Relaxed structures: Kr

The crystal structure of Kr was changed from fcc to hcp or bcc. The composition was held, and the atoms and the lattice relaxed within each structure's symmetry.

Kr (Fm-3m), relaxed in vdW-DF3-opt1 (Quantum ESPRESSO):
{"group": "Fm-3m", "cell": {"a": 5.524}, "sites": [["Kr", "4a", 0, 0, 0]]}

Kr (P63/mmc), relaxed in vdW-DF3-opt1 (Quantum ESPRESSO):
{"group": "P6_3/mmc", "cell": {"a": 3.91, "c": 6.388}, "sites": [["Kr", "2c", "1/3", "2/3", 0.25]]}

Kr (Im-3m), relaxed in vdW-DF3-opt1 (Quantum ESPRESSO):
{"group": "Im-3m", "cell": {"a": 4.415}, "sites": [["Kr", "2a", 0, 0, 0]]}

Kr (Im-3m), relaxed in r2SCAN+rVV10 (VASP):
{"group": "Im-3m", "cell": {"a": 4.452}, "sites": [["Kr", "2a", 0, 0, 0]]}
